Relaxed structures: RuPd5GeSi2

Films of RuPd5GeSi2 with (110) faces were cut to different thicknesses. Each has the bulk's composition, and bare surfaces. Indices refer to the conventional cell of the ordered crystal (Amm2). On the hexagonal axes of the simpler crystal in which Ru and Pd aren't told apart, (110) is of the type {10-12}. The in-plane lattice was held at the bulk's, and all atoms relaxed.

The (110) surface of RuPd5GeSi2 (Amm2), 3.5 Å film, relaxed in r2SCAN:
18
Lattice="11.7683 0 0 0 6.3057 0 0 0 16.1224" pbc="T T F"
Pd 2.827 5.113 6.715
Pd 7.84 4.039 6.93
Pd 0.942 2.458 6.985
Ge 0.615 6.24 7.101
Ru 6.464 1.391 7.332
Si 8.206 6.269 7.429
Pd 5.073 3.981 7.559
Si 4.659 0.013 7.901
Pd 10.242 5.177 7.852
Si 2.94 3.166 8.221
Pd 9.125 2.025 8.271
Pd 2.526 0.828 8.563
Si 11.162 3.116 8.693
Ru 1.135 4.544 8.79
Ge 6.984 3.087 9.022
Pd 6.657 5.611 9.137
Pd 11.527 0.886 9.192
Pd 4.772 1.96 9.408

The (110) surface of RuPd5GeSi2 (Amm2), 3.5 Å film, relaxed in PBEsol:
18
Lattice="11.6829 0 0 0 6.3235 0 0 0 16.1224" pbc="T T F"
Pd 2.826 5.096 6.719
Pd 0.966 2.489 6.967
Pd 7.781 4.035 7.025
Ge 0.628 6.284 7.001
Ru 6.439 1.446 7.394
Si 8.151 6.285 7.477
Pd 5.045 3.966 7.594
Pd 10.191 5.181 7.782
Si 4.638 6.322 7.872
Pd 9.036 2.019 8.34
Si 2.906 3.16 8.25
Pd 2.499 0.804 8.529
Si 11.076 3.123 8.645
Ru 1.105 4.608 8.728
Pd 11.445 0.873 9.098
Ge 6.916 3.122 9.122
Pd 6.578 5.651 9.155
Pd 4.718 1.934 9.403

The (110) surface of RuPd5GeSi2 (Amm2), 5.2 Å film, relaxed in r2SCAN:
27
Lattice="11.7683 0 0 0 6.3057 0 0 0 17.8525" pbc="T T F"
Pd 2.773 5.178 6.744
Pd 7.927 3.799 6.9
Si 8.159 6.13 6.886
Ru 6.374 1.218 7.072
Ge 0.491 0.3 7.178
Pd 0.514 2.757 7.402
Pd 5.021 3.744 7.778
Pd 10.26 5.226 7.848
Si 4.72 6.15 7.855
Pd 9.184 1.573 8.095
Pd 2.703 1.173 8.233
Si 2.772 3.486 8.404
Ge 7.027 2.617 8.926
Ru 1.143 5.076 8.926
Pd 7.027 5.423 8.926
Si 11.283 3.486 9.448
Pd 11.352 1.173 9.619
Pd 4.871 1.573 9.758
Pd 3.795 5.226 10.005
Si 9.335 6.15 9.997
Pd 9.034 3.744 10.074
Pd 1.772 2.757 10.451
Ge 1.796 0.3 10.674
Ru 7.681 1.218 10.78
Pd 6.128 3.799 10.953
Si 5.896 6.13 10.967
Pd 11.282 5.178 11.109

The (110) surface of RuPd5GeSi2 (Amm2), 5.2 Å film, relaxed in PBEsol:
27
Lattice="11.6829 0 0 0 6.3235 0 0 0 17.8525" pbc="T T F"
Pd 2.752 5.176 6.769
Pd 7.889 3.822 6.941
Si 8.13 6.161 6.907
Ru 6.349 1.245 7.094
Ge 0.476 0.292 7.191
Pd 0.5 2.751 7.417
Pd 5.01 3.77 7.778
Pd 10.189 5.229 7.871
Si 4.689 6.177 7.856
Pd 9.141 1.601 8.124
Pd 2.654 1.146 8.239
Si 2.769 3.46 8.401
Ge 6.976 2.657 8.926
Ru 1.135 5.058 8.926
Pd 6.976 5.474 8.926
Si 11.184 3.46 9.452
Pd 11.299 1.146 9.613
Pd 4.812 1.601 9.728
Pd 3.764 5.229 9.981
Si 9.264 6.177 9.997
Pd 8.943 3.77 10.074
Pd 1.77 2.751 10.435
Ge 1.794 0.292 10.662
Ru 7.604 1.245 10.759
Pd 6.064 3.822 10.911
Si 5.823 6.161 10.945
Pd 11.201 5.176 11.084

The (110) surface of RuPd5GeSi2 (Amm2), 6.9 Å film, relaxed in r2SCAN:
36
Lattice="11.7683 0 0 0 6.3057 0 0 0 19.5825" pbc="T T F"
Pd 2.72 5.07 6.634
Pd 7.881 4.013 6.992
Ge 0.563 0.008 7.115
Si 8.126 0 7.142
Ru 6.388 1.398 7.217
Pd 0.533 2.46 7.288
Pd 4.967 3.769 7.491
Si 4.723 6.16 7.633
Pd 10.182 5.397 7.896
Si 2.734 3.23 8.156
Pd 2.704 0.894 8.312
Pd 9.192 1.847 8.332
Ru 1.036 4.702 8.849
Ge 6.877 3.029 8.976
Pd 6.598 5.64 9.085
Si 10.965 3.339 9.207
Pd 11.608 1.007 9.528
Pd 4.952 1.638 9.775
Pd 3.79 4.791 9.807
Pd 8.903 4.159 10.055
Si 9.546 0.186 10.376
Pd 2.145 2.487 10.498
Ge 1.865 6.182 10.606
Ru 7.706 1.549 10.734
Pd 6.039 4.047 11.271
Pd 11.319 5 11.251
Si 6.008 0.077 11.426
Pd 10.329 2.244 11.686
Si 4.019 3.007 11.949
Pd 3.775 0.616 12.092
Pd 8.21 5.612 12.295
Si 0.616 3.153 12.44
Ru 2.355 4.551 12.366
Ge 8.179 3.161 12.467
Pd 0.861 0.86 12.59
Pd 6.023 1.918 12.949

The (110) surface of RuPd5GeSi2 (Amm2), 6.9 Å film, relaxed in PBEsol:
36
Lattice="11.6829 0 0 0 6.3235 0 0 0 19.5825" pbc="T T F"
Pd 2.684 5.075 6.655
Ge 0.564 0.024 7.149
Pd 7.834 4.02 7.083
Ru 6.352 1.416 7.316
Pd 0.52 2.487 7.335
Si 8.083 6.314 7.255
Pd 4.948 3.769 7.454
Si 4.702 6.147 7.619
Pd 10.136 5.382 7.955
Si 2.729 3.237 8.144
Pd 2.702 0.904 8.27
Pd 9.156 1.876 8.333
Ru 1.049 4.713 8.895
Ge 6.756 3.092 9.035
Pd 6.53 5.66 9.142
Si 10.913 3.328 9.292
Pd 11.55 0.989 9.529
Pd 4.875 1.642 9.806
Pd 3.803 4.803 9.776
Pd 8.812 4.151 10.053
Si 9.448 0.166 10.29
Pd 2.148 2.499 10.441
Ge 1.923 6.254 10.548
Ru 7.63 1.551 10.688
Pd 11.205 5.038 11.249
Pd 5.977 4.066 11.313
Si 5.949 0.076 11.439
Pd 10.226 2.22 11.627
Si 3.977 2.985 11.963
Pd 3.731 0.607 12.129
Pd 8.159 5.648 12.248
Si 0.596 3.152 12.327
Ru 2.327 4.577 12.266
Ge 8.115 3.186 12.433
Pd 0.845 0.858 12.499
Pd 5.995 1.913 12.928
